Tetragonal Y3Ru2Ni from first principles

The starting structure is a calculated one from the Alexandria database (agm002227548).

Our DFT code relaxed the cell in r2SCAN, with our DFT code's soft PAW datasets, plane waves to 500 eV, Gaussian smearing of 0.1 eV. A copy was also relaxed with PBEsol (our DFT code).

Computing times, on virtual CPUs of a shared AMD EPYC server
Method | k-points | One run
r2SCAN (our DFT code) | 10×10×4 | 45 s on 1 CPU
PBEsol (our DFT code) | 10×10×4 | 27 s on 1 CPU
rMGGAC (VASP) | 10×10×4 | not given
r2SCAN+rVV10 (our DFT code) | 10×10×4 | 32 s on 1 CPU
HSE06 (our DFT code) | 8×8×3 | 66 s on 2 CPUs
PBEsol+DMFT (w2dynamics) | 12×12×4 | not given
One run is the wall time to compute the 6-atom cell from scratch, at fixed geometry with those k-points, plus any analysis of its bands, orbitals and charges, which differs between methods. DMFT's k-points and times are for primitive cells, which can have fewer atoms, and one run covers its bands and all the iterations of its loop.

The properties listed below are for a state with no moment on Ni. The plasma energy is the unscreened one, from the bands' slopes on the Fermi surface, which was sampled on a fine grid of its own, and not on the k-mesh. It is not the plasmon's energy, which is shifted by transitions between bands. Among metals that have been measured, Drude fits to optical data mostly come within 10% of such values for simple and noble metals. They are up to about 40% lower for transition metals and their compounds, and lower still for strongly correlated ones. The mean over directions is a root mean square. The resistivity is only the part that phonons cause in a perfect, ordered crystal, by the Boltzmann equation with harmonic phonons and no thermal expansion. In tests, half of 74 compounds measured 1.1 to 2 times r2SCAN's value, or 1.2 to 2.1 times PBEsol's, in part from their defects. A quarter measured more, carbides often several times as much, and a few about a third less than was computed. The mean over directions is the inverse of the mean conductivity, and is near a polycrystal's value.

The crystal is tetragonal (P4/mmm). Its primitive cell in POSCAR format:
Y3Ru2Ni
1.0
3.4078 0 0
0 3.4078 0
0 0 10.0257
Ni Y Ru
1 3 2
Direct
0.5 0.5 0.5
0 0 0
0 0 0.3328
0 0 0.6672
0.5 0.5 0.1728
0.5 0.5 0.8272

At 0 K, r2SCAN finds no imaginary vibration in a supercell of 192 atoms.

Property | Method and value
Formation energy (eV/atom) | r2SCAN gives −0.363, PBEsol gives −0.314
Volume per atom (Å³) | r2SCAN gives 19.40, PBEsol gives 18.78
Resistivity from phonons at 300 K (mean over directions), in μΩ cm | r2SCAN gives 7.23, PBEsol gives 7.16
Drude plasma energy (mean over directions), in eV | r2SCAN gives 4.47, PBEsol gives 4.40

It has no band gap in r2SCAN. It has none in HSE06 either. Dynamical mean-field theory (PBEsol+DMFT in w2dynamics; U = 8.5 eV and J = 0.93 eV on Ni d; U = 4.7 eV and J = 0.62 eV on Ru d) describes the paramagnet at 600 K. Such results depend on U and J. The paramagnet is a Fermi liquid. It has a mass enhancement of 1.1 and no large unscreened d moment.